Relaxed structures: MoReS4

Biaxial strain was applied to a sheet of MoReS4 in its plane. Positive strain is tensile. Only the atoms relaxed in the strained cells.

A sheet of MoReS4, -1.6% biaxial strain in its plane, relaxed in PBE (VASP):
6
Lattice="5.4752 0 0 0 3.0937 0 0 0 16.3798" pbc="T T F"
S 0.908 1.547 6.526
S 3.662 0 6.671
Mo 0.114 0 8.19
Re 2.61 1.547 8.19
S 3.662 0 9.709
S 0.908 1.547 9.853

A sheet of MoReS4, -1.6% biaxial strain in its plane, relaxed in PBEsol (CP2K):
6
Lattice="5.383 0 0 0 3.0376 0 0 0 16.3798" pbc="T T F"
S 0.9 1.519 6.511
S 3.595 0 6.662
Mo 0.111 0 8.19
Re 2.562 1.519 8.19
S 3.595 0 9.718
S 0.9 1.519 9.869

A sheet of MoReS4, -0.8% biaxial strain in its plane, relaxed in PBE (VASP):
6
Lattice="5.5197 0 0 0 3.1189 0 0 0 16.3798" pbc="T T F"
S 0.916 1.559 6.541
S 3.69 0 6.683
Mo 0.115 0 8.19
Re 2.632 1.559 8.19
S 3.69 0 9.697
S 0.916 1.559 9.839

A sheet of MoReS4, -0.8% biaxial strain in its plane, relaxed in PBEsol (CP2K):
6
Lattice="5.4268 0 0 0 3.0623 0 0 0 16.3798" pbc="T T F"
S 0.907 1.531 6.523
S 3.624 0 6.674
Mo 0.115 0 8.19
Re 2.582 1.531 8.19
S 3.624 0 9.705
S 0.907 1.531 9.857

A sheet of MoReS4, +0.8% biaxial strain in its plane, relaxed in PBE (VASP):
6
Lattice="5.6087 0 0 0 3.1692 0 0 0 16.3798" pbc="T T F"
S 0.933 1.585 6.577
S 3.746 0 6.705
Mo 0.109 0 8.19
Re 2.686 1.585 8.19
S 3.746 0 9.675
S 0.933 1.585 9.803

A sheet of MoReS4, +0.8% biaxial strain in its plane, relaxed in PBEsol (CP2K):
6
Lattice="5.5143 0 0 0 3.1117 0 0 0 16.3798" pbc="T T F"
S 0.922 1.556 6.551
S 3.681 0 6.698
Mo 0.117 0 8.19
Re 2.625 1.556 8.19
S 3.681 0 9.682
S 0.922 1.556 9.828

A sheet of MoReS4, +1.6% biaxial strain in its plane, relaxed in PBE (VASP):
6
Lattice="5.6532 0 0 0 3.1943 0 0 0 16.3798" pbc="T T F"
S 0.944 1.597 6.602
S 3.77 0 6.714
Mo 0.1 0 8.19
Re 2.719 1.597 8.19
S 3.77 0 9.665
S 0.944 1.597 9.778

A sheet of MoReS4, +1.6% biaxial strain in its plane, relaxed in PBEsol (CP2K):
6
Lattice="5.5581 0 0 0 3.1364 0 0 0 16.3798" pbc="T T F"
S 0.93 1.568 6.569
S 3.708 0 6.708
Mo 0.115 0 8.19
Re 2.651 1.568 8.19
S 3.708 0 9.672
S 0.93 1.568 9.811
